Computed properties of HfWN2 (P-6m2)

The starting structure is that of NbN (P-6m2), with Nb replaced by equal parts of Hf and W in one ordered arrangement.

Method
Structure relaxed by PBE in the program VASP. Relaxed separately: the machine-learned potential PET-OMat-S.

Computing times, on virtual CPUs of a shared server
Method | k-points | One run
PBE (VASP) | 14×14×6 | 36 s on 1 CPU
PET-OMat-S | n/a | under 1 s on 1 CPU
One run is the wall time to compute the 4-atom cell from scratch, at fixed geometry with those k-points, plus any analysis of its bands, orbitals and charges, which differs between methods.

The Fermi velocity is from interpolated bands, which at times puts it 10 to 20% too low. The density of states is a broadened average over interpolated bands, and can be 20% or more from the value at the Fermi level itself.

Structure
The crystal is hexagonal (P-6m2). Its primitive cell in fractional coordinates:
a, b, c = 2.947, 2.947, 5.898 Å; α, β, γ = 90°, 90°, 120°
N 0.3333 0.6667 0.7722
N 0.3333 0.6667 0.2278
Hf 0.6667 0.3333 0.5
W 0.6667 0.3333 0

Properties
Property | PBE | PET-OMat-S
Formation energy (eV/atom) | −0.889 | −0.934
Volume per atom (Å³) | 11.09 | 11.02
Bulk modulus (GPa) | 300 | 307
Density of states at E_F (states/eV per atom) | 0.17 | n/a
Shear modulus (GPa) | 195 | 190
Debye temperature from elasticity (K) | 540 | 534
Highest phonon at Γ (cm⁻¹) | 566 | 546
Mean Fermi velocity (10⁵ m/s) | 2.7 | n/a

It has no band gap in PBE, and the states at the Fermi level are mainly W d and Hf d.

Stability
At 0 K, PBE finds no imaginary vibration at the zone centre.